Relaxed structures: TiTa6Nb2

Films of TiTa6Nb2 with (11-20) faces were cut to different thicknesses. Each has the bulk's composition, and bare surfaces. Indices refer to the conventional cell of the ordered crystal (P-3m1). The in-plane lattice was held at the bulk's, and all atoms relaxed.

TiTa6Nb2 (P-3m1), relaxed in r2SCAN+D3(BJ):
{"group": "P-3m1", "cell": {"a": 4.622, "c": 8.576}, "sites": [["Nb", "2d", "1/3", "2/3", 0.5509], ["Ta", "2c", 0, 0, 0.3299], ["Ta", "2d", "1/3", "2/3", 0.2142], ["Ta", "2d", "1/3", "2/3", 0.8831], ["Ti", "1a", 0, 0, 0]]}

The (11-20) surface of TiTa6Nb2 (P-3m1), 4.6 Å film, relaxed in r2SCAN:
18
Lattice="8.6236 0 0 0 8.0467 0 0 0 15.307" pbc="T T F"
Ta 0.993 1.348 6.54
Ta 7.631 6.699 6.54
Ta 6.777 1.323 6.636
Nb 3.831 1.361 6.594
Ta 2.879 4.021 6.59
Ta 5.745 4.026 6.59
Ta 1.847 6.723 6.636
Nb 4.793 6.686 6.594
Ti 0 4.023 6.677
Ti 0 0 8.63
Ta 5.745 0.003 8.717
Ta 1.847 2.7 8.671
Nb 4.793 2.662 8.713
Ta 6.777 5.347 8.671
Nb 3.831 5.385 8.713
Ta 2.879 8.044 8.717
Ta 7.631 2.675 8.767
Ta 0.993 5.371 8.767

The (11-20) surface of TiTa6Nb2 (P-3m1), 4.6 Å film, relaxed in PBEsol:
18
Lattice="8.5245 0 0 0 7.9917 0 0 0 15.307" pbc="T T F"
Ta 0.969 1.331 6.558
Nb 3.785 1.343 6.591
Ta 6.683 1.323 6.625
Ti 0 3.996 6.647
Ta 2.85 3.989 6.587
Ta 5.675 4.002 6.587
Nb 4.739 6.649 6.591
Ta 1.841 6.669 6.625
Ta 7.555 6.661 6.558
Ti 0 0 8.66
Ta 5.675 0.007 8.72
Ta 1.841 2.673 8.682
Nb 4.739 2.653 8.716
Ta 7.555 2.665 8.749
Ta 0.969 5.327 8.749
Nb 3.785 5.338 8.716
Ta 6.683 5.318 8.682
Ta 2.85 7.985 8.72

The (11-20) surface of TiTa6Nb2 (P-3m1), 6.9 Å film, relaxed in r2SCAN:
27
Lattice="8.6236 0 0 0 8.0467 0 0 0 17.6139" pbc="T T F"
Nb 3.877 1.349 6.545
Nb 4.746 6.698 6.545
Ta 1.034 1.334 6.562
Ta 6.782 1.328 6.578
Ti 0 4.023 6.583
Ta 2.892 4.002 6.579
Ta 5.732 4.045 6.579
Ta 1.842 6.719 6.578
Ta 7.589 6.712 6.562
Ti 0 0 8.807
Ta 2.844 0 8.807
Ta 5.779 0 8.807
Ta 1.895 2.68 8.807
Nb 4.782 2.682 8.807
Ta 7.647 2.664 8.807
Ta 0.977 5.382 8.807
Nb 3.842 5.365 8.807
Ta 6.728 5.367 8.807
Ta 6.782 1.328 11.036
Ti 0 4.023 11.031
Ta 2.892 4.002 11.035
Ta 5.732 4.045 11.035
Ta 1.842 6.719 11.036
Ta 1.034 1.334 11.052
Nb 3.877 1.349 11.069
Nb 4.746 6.698 11.069
Ta 7.589 6.712 11.052

The (11-20) surface of TiTa6Nb2 (P-3m1), 6.9 Å film, relaxed in PBEsol:
27
Lattice="8.5245 0 0 0 7.9917 0 0 0 17.6139" pbc="T T F"
Ta 1.003 1.321 6.57
Nb 3.823 1.336 6.56
Ta 6.694 1.324 6.584
Ti 0 3.996 6.585
Ta 2.857 3.974 6.581
Ta 5.667 4.018 6.581
Ta 1.83 6.668 6.584
Nb 4.701 6.656 6.56
Ta 7.522 6.67 6.57
Ti 0 0 8.807
Ta 5.712 0.007 8.807
Ta 1.874 2.657 8.807
Nb 4.727 2.666 8.807
Ta 7.567 2.653 8.807
Ta 0.957 5.339 8.807
Nb 3.797 5.326 8.807
Ta 6.65 5.334 8.807
Ta 2.813 7.984 8.807
Ta 1.003 1.321 11.044
Ta 6.694 1.324 11.03
Ti 0 3.996 11.029
Ta 2.857 3.974 11.033
Ta 5.667 4.018 11.033
Ta 1.83 6.668 11.03
Ta 7.522 6.67 11.044
Nb 3.823 1.336 11.054
Nb 4.701 6.656 11.054

The (11-20) surface of TiTa6Nb2 (P-3m1), 9.2 Å film, relaxed in r2SCAN:
36
Lattice="8.6236 0 0 0 8.0467 0 0 0 19.9209" pbc="T T F"
Ti 0 4.023 6.546
Ta 1.004 1.325 6.573
Nb 3.871 1.34 6.566
Ta 6.773 1.328 6.579
Ta 2.878 4.016 6.617
Ta 5.745 4.031 6.617
Ta 1.851 6.719 6.579
Nb 4.752 6.707 6.566
Ta 7.62 6.722 6.573
Ti 0 0 8.791
Ta 2.846 0 8.787
Ta 5.778 0 8.787
Ta 1.873 2.67 8.799
Nb 4.769 2.674 8.799
Ta 7.645 2.667 8.773
Ta 0.979 5.38 8.773
Nb 3.854 5.373 8.799
Ta 6.751 5.377 8.799
Nb 3.854 1.35 11.122
Ta 0.979 1.356 11.148
Ta 6.751 1.353 11.122
Ti 0 4.023 11.129
Ta 2.846 4.024 11.134
Ta 5.778 4.023 11.134
Ta 1.873 6.693 11.122
Nb 4.769 6.697 11.122
Ta 7.645 6.69 11.148
Ta 5.745 0.008 13.304
Ta 1.851 2.695 13.342
Ta 7.62 2.698 13.348
Ta 1.004 5.348 13.348
Ta 6.773 5.351 13.342
Ta 2.878 8.039 13.304
Ti 0 0 13.375
Nb 4.752 2.684 13.355
Nb 3.871 5.363 13.355

The (11-20) surface of TiTa6Nb2 (P-3m1), 9.2 Å film, relaxed in PBEsol:
36
Lattice="8.5245 0 0 0 7.9917 0 0 0 19.9209" pbc="T T F"
Ta 0.979 1.31 6.588
Nb 3.819 1.327 6.586
Ta 6.681 1.33 6.593
Ti 0 3.996 6.553
Ta 2.848 3.983 6.62
Ta 5.677 4.009 6.62
Ta 1.843 6.662 6.593
Nb 4.706 6.665 6.586
Ta 7.546 6.682 6.588
Ti 0 0 8.801
Ta 5.708 0.005 8.8
Ta 1.856 2.648 8.806
Nb 4.717 2.66 8.806
Ta 7.566 2.656 8.783
Ta 0.959 5.336 8.783
Nb 3.807 5.332 8.806
Ta 6.669 5.344 8.806
Ta 2.817 7.986 8.8
Ta 0.959 1.34 11.138
Nb 3.807 1.336 11.115
Ta 6.669 1.348 11.114
Ti 0 3.996 11.12
Ta 2.817 3.991 11.121
Ta 5.708 4.001 11.121
Ta 1.856 6.644 11.114
Nb 4.717 6.656 11.115
Ta 7.566 6.652 11.138
Ta 5.677 0.013 13.301
Ta 1.843 2.666 13.328
Nb 4.706 2.669 13.335
Ta 7.546 2.686 13.333
Ta 0.979 5.306 13.333
Nb 3.819 5.323 13.335
Ta 6.681 5.326 13.328
Ta 2.848 7.979 13.301
Ti 0 0 13.368

The (11-20) surface of TiTa6Nb2 (P-3m1), 9.2 Å film, relaxed in r2SCAN+D3(BJ):
36
Lattice="8.5751 0 0 0 8.0065 0 0 0 19.9209" pbc="T T F"
Ti 0 4.003 6.543
Ta 0.994 1.317 6.568
Nb 3.848 1.33 6.56
Ta 6.73 1.325 6.572
Ta 2.862 3.993 6.607
Ta 5.713 4.014 6.607
Ta 1.845 6.682 6.572
Nb 4.727 6.677 6.56
Ta 7.581 6.69 6.568
Ti 0 0 8.796
Ta 5.745 0.004 8.793
Ta 1.863 2.654 8.8
Nb 4.742 2.662 8.802
Ta 7.601 2.655 8.777
Nb 3.833 5.345 8.802
Ta 0.974 5.351 8.777
Ta 6.712 5.352 8.8
Ta 2.831 8.003 8.793
Ta 0.974 1.348 11.144
Nb 3.833 1.342 11.119
Ta 6.712 1.349 11.121
Ti 0 4.003 11.125
Ta 2.831 4 11.128
Ta 5.745 4.007 11.128
Ta 1.863 6.658 11.121
Nb 4.742 6.665 11.119
Ta 7.601 6.659 11.144
Ta 5.713 0.011 13.314
Ta 1.845 2.678 13.349
Ta 6.73 5.328 13.349
Ta 2.862 7.996 13.314
Ti 0 0 13.378
Nb 4.727 2.673 13.361
Ta 7.581 2.686 13.353
Ta 0.994 5.32 13.353
Nb 3.848 5.333 13.361
